Relaxed structures: La5GeSe4

One point defect at a time was put into La5GeSe4: La vacancy (next to 2 Ge and 4 Se); Se interstitial; H interstitial. The perfect cell has 30 atoms. Its lattice was held, and the atoms relaxed.

La5GeSe4 (I4/m), relaxed in r2SCAN+rVV10+SOC:
{"group": "I4/m", "cell": {"a": 9.689, "c": 6.112}, "sites": [["Ge", "2b", 0, 0, 0.5], ["La", "2a", 0, 0, 0], ["La", "8h", 0.0989, 0.2948, 0.5], ["Se", "8h", 0.0992, 0.3013, 0]]}

A neutral La vacancy (next to 2 Ge and 4 Se) in La5GeSe4 (I4/m), 30-atom cell, relaxed in r2SCAN:
{"group": "I4/m", "cell": {"a": 9.733, "c": 18.416}, "sites": [["Ge", "2b", 0, 0, 0.5], ["Ge", "4e", 0, 0, 0.1706], ["La", "4e", 0, 0, 0.3347], ["La", "8h", 0.1052, 0.7046, 0.5], ["La", "16i", 0.097, 0.708, 0.1653], ["Se", "8h", 0.0996, 0.6906, 0], ["Se", "16i", 0.0997, 0.6983, 0.3333]]}

A neutral La vacancy (next to 2 Ge and 4 Se) in La5GeSe4 (I4/m), 30-atom cell, relaxed in PBEsol:
{"group": "I4/m", "cell": {"a": 9.588, "c": 18.141}, "sites": [["Ge", "2b", 0, 0, 0.5], ["Ge", "4e", 0, 0, 0.1695], ["La", "4e", 0, 0, 0.3343], ["La", "8h", 0.1052, 0.702, 0.5], ["La", "16i", 0.098, 0.7043, 0.1656], ["Se", "8h", 0.0995, 0.6935, 0], ["Se", "16i", 0.1002, 0.699, 0.3334]]}

A neutral Se interstitial in La5GeSe4 (I4/m), 30-atom cell, relaxed in r2SCAN (doubtful: the result may have an error that comes from the set-up or the analysis):
31
Lattice="0 9.7331 0 9.7331 0 0 -4.8665 -4.8665 -9.2082" pbc="T T T"
Se 1.955 -3.974 -9.184
Se -3.871 -1.991 -9.18
La 2.901 -1.037 -9.154
Se 3.919 1.871 -9.185
La 0.968 2.792 -9.165
Se -1.917 3.819 -9.161
La -4.837 4.814 -9.171
La -0.94 -2.936 -9.112
Ge 0.037 -0.085 -9.116
La -2.835 0.872 -9.114
Se 0.76 2.773 -6.251
La 3.988 1.803 -6.183
Ge 5.03 4.891 -6.239
La 1.932 5.859 -6.178
Se -0.975 -2.985 -6.065
La 5.841 -2.057 -6.099
Se 2.947 -1.036 -6.089
La 0.015 -0.084 -6.073
Se -2.88 0.886 -6.072
La -2.005 3.862 -6.087
Se 3.098 3.894 -4.651
La 2.879 -1.032 -3.018
Ge 0.039 -0.055 -3.025
La 6.934 0.898 -3.013
La 1.016 2.804 -3.034
Se 7.878 3.838 -3.01
La -0.961 6.836 -3.015
Se 5.858 7.766 -3.019
La 5.018 4.85 -2.914
Se 4.065 1.651 -2.83
Se 1.837 5.968 -2.825

A neutral Se interstitial in La5GeSe4 (I4/m), 30-atom cell, relaxed in PBEsol (doubtful: the result may have an error that comes from the set-up or the analysis):
31
Lattice="0 9.5883 0 9.5883 0 0 -4.7942 -4.7942 -9.0703" pbc="T T T"
Se 1.925 -3.908 -9.06
Se 3.859 1.846 -9.053
La -0.947 -2.919 -8.975
Se -3.815 -1.974 -9.043
La 2.883 -1.032 -9.013
Ge 0.04 -0.083 -8.954
La -2.818 0.858 -8.979
La 0.957 2.781 -9.017
Se -1.9 3.755 -9.02
La -4.768 4.74 -9.047
La 3.919 1.718 -6.095
Se 0.792 2.724 -6.125
Ge 4.926 4.806 -6.123
La 1.829 5.785 -6.102
Se -1.004 -2.935 -5.972
La 5.749 -1.984 -6.004
Se 2.881 -1.046 -5.994
La 0.004 -0.091 -5.97
Se -2.828 0.884 -5.984
La -1.939 3.786 -5.994
Se 3.115 3.877 -4.633
La 2.862 -1.028 -2.967
Ge 0.042 -0.053 -2.977
La 6.81 0.898 -2.973
La 1.032 2.784 -2.998
Se 7.776 3.776 -2.966
La -0.951 6.711 -2.969
Se 5.779 7.66 -2.971
Se 3.982 1.663 -2.814
La 4.966 4.791 -2.83
Se 1.829 5.854 -2.808

A neutral H interstitial in La5GeSe4 (I4/m), 30-atom cell, relaxed in r2SCAN:
{"group": "I-4", "cell": {"a": 9.733, "c": 18.416}, "sites": [["Ge", "2b", 0, 0, 0.5], ["Ge", "4e", 0, 0, 0.1665], ["H", "2c", 0, 0.5, 0.25], ["La", "2a", 0, 0, 0], ["La", "4e", 0, 0, 0.3334], ["La", "8g", 0.0914, 0.6946, 0.1723], ["La", "8g", 0.0942, 0.7045, 0.8335], ["La", "8g", 0.1001, 0.7072, 0.5022], ["Se", "8g", 0.098, 0.6971, 0.0022], ["Se", "8g", 0.1024, 0.7015, 0.6675], ["Se", "8g", 0.1064, 0.7097, 0.3391]]}

A neutral H interstitial in La5GeSe4 (I4/m), 30-atom cell, relaxed in PBEsol:
{"group": "I-4", "cell": {"a": 9.588, "c": 18.141}, "sites": [["Ge", "2b", 0, 0, 0.5], ["Ge", "4e", 0, 0, 0.1664], ["H", "2c", 0, 0.5, 0.25], ["La", "2a", 0, 0, 0], ["La", "4e", 0, 0, 0.3335], ["La", "8g", 0.0927, 0.6933, 0.1718], ["La", "8g", 0.0952, 0.7014, 0.8337], ["La", "8g", 0.1004, 0.7043, 0.5022], ["Se", "8g", 0.0988, 0.6979, 0.0023], ["Se", "8g", 0.1028, 0.7022, 0.6677], ["Se", "8g", 0.1062, 0.7092, 0.3386]]}

A neutral H interstitial in La5GeSe4 (I4/m), 30-atom cell, relaxed in r2SCAN+rVV10+SOC:
{"group": "I-4", "cell": {"a": 9.689, "c": 18.336}, "sites": [["Ge", "2c", 0, 0.5, 0.25], ["Ge", "4f", 0, 0.5, 0.5836], ["H", "2a", 0, 0, 0], ["La", "2d", 0, 0.5, 0.75], ["La", "4f", 0, 0.5, 0.0834], ["La", "8g", 0.0918, 0.1945, 0.9222], ["La", "8g", 0.0944, 0.2038, 0.5836], ["La", "8g", 0.1003, 0.2066, 0.2522], ["Se", "8g", 0.0981, 0.1972, 0.7523], ["Se", "8g", 0.1024, 0.2017, 0.4176], ["Se", "8g", 0.1064, 0.2096, 0.089]]}
